Computed properties of MgHf4InC2 (P-6m2)

The starting structure is a calculated one from the Open Quantum Materials Database.

Method
r2SCAN: meta-GGA DFT (our DFT code), gave the structure
PBEsol: plane-wave DFT (our DFT code), relaxed for itself

Computing times, on virtual CPUs of a shared AMD EPYC server
Method | k-points | One run
r2SCAN (our DFT code) | 13×13×3 | 78 s on 1 CPU
PBEsol (our DFT code) | 13×13×3 | 44 s on 1 CPU
SCAN+rVV10 (VASP) | 13×13×3 | not given
r2SCAN+D3(BJ)-ATM (our DFT code) | 13×13×3 | 60 s on 1 CPU
HISS (our DFT code) | 11×11×3 | 59 s on 8 CPUs
HSE06 (our DFT code) | 11×11×3 | 68 s on 8 CPUs
One run is the wall time to compute the 8-atom cell from scratch, at fixed geometry with those k-points, plus any analysis of its bands, orbitals and charges, which differs between methods.

The formation energy's elemental references include diamond-cubic C. The resistivity is only the part that phonons cause in a perfect, ordered crystal, by the Boltzmann equation with harmonic phonons and no thermal expansion. In tests, half of 74 compounds measured 1.1 to 2 times r2SCAN's value, or 1.2 to 2.1 times PBEsol's, in part from their defects. A quarter measured more, carbides often several times as much, and a few about a third less than was computed. Spin-orbit coupling is left out, and can matter with Hf: in tests with Ta, W, Re, Ir and Pt, leaving it out put the resistivity 4 to 36% low. The mean over directions is the inverse of the mean conductivity, and is near a polycrystal's value.

Structure
{"space_group": "P-6m2 (No. 187)", "abc_angstrom": [3.296, 3.296, 15.234], "angles": [90, 90, 120], "sites": [["C", "2h", 0.3333, 0.6667, 0.2564], ["Mg", "1e", 0.6667, 0.3333, 0], ["In", "1b", 0, 0, 0.5], ["Hf", "2i", 0.6667, 0.3333, 0.3362], ["Hf", "2g", 0, 0, 0.1751]]}

Properties
Property | r2SCAN | PBEsol
Formation energy (eV/atom) | −0.703 | −0.636
Volume per atom (Å³) | 17.92 | 17.55
Resistivity from phonons at 300 K (mean over directions), in μΩ cm | 17.6 | 20.2
Bulk modulus (GPa) | n/a | 118

It has no band gap in r2SCAN, and the states at the Fermi level are mainly Hf d. It has none in HISS or HSE06 either.

Stability
At 0 K, r2SCAN finds no imaginary vibration in a supercell of 400 atoms.